ZnBi2TiO6 (R3)

ZnBi2TiO6 was derived from ZnBi2SnO6 (R3; itself made from BiFeO3 by substitution) by replacing Sn by Ti.

Method
The geometry is from PBEsol (VASP, 520 eV cutoff) under symmetry constraints. Single-point runs followed with the hybrid HSEsol (VASP). Values from the machine-learned potential MACE-MPA-0 follow a separate relaxation.

Computing times, on virtual CPUs of a shared server
Method | k-points | One run
PBEsol (VASP) | 5×5×5 | 2.3 min on 1 CPU
r2SCAN (VASP) | 5×5×5 | 5 min on 2 CPUs
HSEsol (VASP) | 3×3×3 | 3.1 min on 6 CPUs
MACE-MPA-0 | n/a | under 1 s on 1 CPU
One run is the wall time to compute the 10-atom cell from scratch, at fixed geometry with those k-points, plus any analysis of its bands, orbitals and charges, which differs between methods.

The HSEsol k-mesh misses a band edge, which was reached by a step of 0.21 eV along the PBEsol bands. Spin-orbit coupling is left out of the properties listed below, though the crystal holds Bi.

Structure
data_ZnBi2TiO6
_symmetry_space_group_name_H-M 'R3'
_symmetry_Int_Tables_number 146
_cell_length_a 5.596
_cell_length_b 5.596
_cell_length_c 13.899
_cell_angle_alpha 90
_cell_angle_beta 90
_cell_angle_gamma 120
loop_
_atom_site_label
_atom_site_fract_x
_atom_site_fract_y
_atom_site_fract_z
O1 0.3309 0.236 0.1167
O2 0.0975 0.3659 0.286
Zn1 0 0 0.2274
Ti1 0 0 0.7217
Bi1 0 0 0.4998
Bi2 0 0 0.9969

Stability
At 0 K, PBEsol finds no imaginary vibration at the zone centre, though MACE-MPA-0 finds it unstable against strain.

Properties
Method | Band gap (eV) | Formation energy (eV/atom) | Volume per atom (Å³) | Harmonic-mean electron mass (m_e)
PBEsol | 2.68 | −1.897 | 12.57 | 1.303
HSEsol | 3.94 | n/a | n/a | n/a
MACE-MPA-0 | n/a | −1.960 | 13.41 | n/a

In PBEsol the gap is indirect; the valence edge is mainly O p; the conduction edge is mainly Ti d and Bi p. Local-orbital PBE in the program CP2K disagrees on the harmonic-mean electron mass, giving 0.774 m_e.

Experiment
A sample of this composition has been made, with a cell that fits P4mm (quoted by Wang et al., 2009).